Relaxed structures: TaNb2VO10

In TaNb2VO10 at 8 GPa, every V atom was replaced by P, As or Bi. Each began in the structure of TaNb2VO10, and the atoms and the lattice relaxed at 8 GPa within its symmetry.

TaNb2VO10 (Cm), at 8 GPa, relaxed in PBEsol (VASP):
{"group": "Cm", "cell": {"a": 7.4, "b": 7.222, "c": 7.083, "beta": 119.91}, "sites": [["Nb", "2a", 0.4677, 0, 0.2164], ["Nb", "2a", 0.4796, 0.5, 0.2153], ["O", "2a", 0.1707, 0, 0.0917], ["O", "2a", 0.1867, 0.5, 0.1157], ["O", "2a", 0.3162, 0.5, 0.8742], ["O", "2a", 0.3175, 0, 0.8825], ["O", "2a", 0.4354, 0, 0.4722], ["O", "2a", 0.4961, 0.5, 0.5072], ["O", "4b", 0.0601, 0.2517, 0.2844], ["O", "4b", 0.4773, 0.262, 0.7599], ["Ta", "2a", 0.0235, 0.5, 0.7707], ["V", "2a", 0.0317, 0, 0.7657]]}

TaNb2VO10 (Cm), at 8 GPa, relaxed in MS2 (VASP):
{"group": "Cm", "cell": {"a": 7.384, "b": 7.296, "c": 7.033, "beta": 118.4}, "sites": [["Nb", "2a", 0.0249, 0, 0.7789], ["Nb", "2a", 0.038, 0.5, 0.7873], ["O", "2a", 0.0069, 0, 0.4933], ["O", "2a", 0.0749, 0.5, 0.5297], ["O", "2a", 0.18, 0.5, 0.1189], ["O", "2a", 0.1828, 0, 0.134], ["O", "2a", 0.3132, 0, 0.885], ["O", "2a", 0.332, 0.5, 0.9072], ["O", "4b", 0.0046, 0.2392, 0.2311], ["O", "4b", 0.4505, 0.2466, 0.7231], ["Ta", "2a", 0.4714, 0, 0.2311], ["V", "2a", 0.4657, 0.5, 0.2263]]}

TaNb2PO10 (Cm), at 8 GPa, relaxed in PBEsol (VASP):
{"group": "Cm", "cell": {"a": 7.68, "b": 6.852, "c": 7.091, "beta": 122.55}, "sites": [["Nb", "2a", 0.035, 0, 0.781], ["Nb", "2a", 0.0394, 0.5, 0.7799], ["O", "2a", 0.0807, 0.5, 0.5378], ["O", "2a", 0.187, 0.5, 0.1245], ["O", "2a", 0.2058, 0, 0.1195], ["O", "2a", 0.3228, 0, 0.8785], ["O", "2a", 0.3409, 0.5, 0.9361], ["O", "2a", 0.4886, 0.5, 0.4838], ["O", "4b", 0.0181, 0.2137, 0.245], ["O", "4b", 0.4227, 0.2484, 0.7047], ["P", "2a", 0.4342, 0.5, 0.2291], ["Ta", "2a", 0.4841, 0, 0.2305]]}

TaNb2AsO10 (Cm), at 8 GPa, relaxed in PBEsol (VASP):
{"group": "Cm", "cell": {"a": 7.222, "b": 7.238, "c": 7.198, "beta": 118.75}, "sites": [["As", "2a", 0.467, 0.5, 0.2092], ["Nb", "2a", 0.0616, 0.5, 0.7767], ["Nb", "2a", 0.4827, 0.5, 0.7114], ["O", "2a", 0.0039, 0, 0.4709], ["O", "2a", 0.1502, 0.5, 0.55], ["O", "2a", 0.1708, 0.5, 0.0911], ["O", "2a", 0.2405, 0, 0.2898], ["O", "2a", 0.2632, 0, 0.9143], ["O", "2a", 0.3781, 0.5, 0.925], ["O", "4b", 0.4347, 0.2266, 0.702], ["O", "4b", 0.474, 0.2579, 0.2128], ["Ta", "2a", 0.4645, 0, 0.2319]]}

TaNb2BiO10 (Cm), at 8 GPa, relaxed in PBEsol (VASP):
{"group": "Cm", "cell": {"a": 7.566, "b": 7.359, "c": 7.332, "beta": 120.85}, "sites": [["Bi", "2a", 0.2615, 0.5, 0.7775], ["Nb", "2a", 0.251, 0, 0.2309], ["Nb", "2a", 0.252, 0.5, 0.2363], ["O", "2a", 0.0734, 0.5, 0.9012], ["O", "2a", 0.0807, 0, 0.8992], ["O", "2a", 0.4245, 0, 0.1045], ["O", "2a", 0.4359, 0.5, 0.1277], ["O", "2a", 0.482, 0.5, 0.515], ["O", "2a", 0.4896, 0, 0.4921], ["O", "4b", 0.2055, 0.2495, 0.2594], ["O", "4b", 0.2903, 0.2395, 0.7086], ["Ta", "2a", 0.2579, 0, 0.7795]]}

TaNb2BiO10 (Cm), at 8 GPa, relaxed in MS2 (VASP):
{"group": "Cm", "cell": {"a": 7.577, "b": 7.356, "c": 7.368, "beta": 120.88}, "sites": [["Bi", "2a", 0.2611, 0.5, 0.7783], ["Nb", "2a", 0.2534, 0, 0.2318], ["Nb", "2a", 0.2547, 0.5, 0.2382], ["O", "2a", 0.0726, 0.5, 0.9001], ["O", "2a", 0.0798, 0, 0.8993], ["O", "2a", 0.424, 0, 0.1035], ["O", "2a", 0.4355, 0.5, 0.1281], ["O", "2a", 0.481, 0.5, 0.5158], ["O", "2a", 0.4929, 0, 0.4899], ["O", "4b", 0.2054, 0.2493, 0.2588], ["O", "4b", 0.2884, 0.2388, 0.7084], ["Ta", "2a", 0.2572, 0, 0.7807]]}
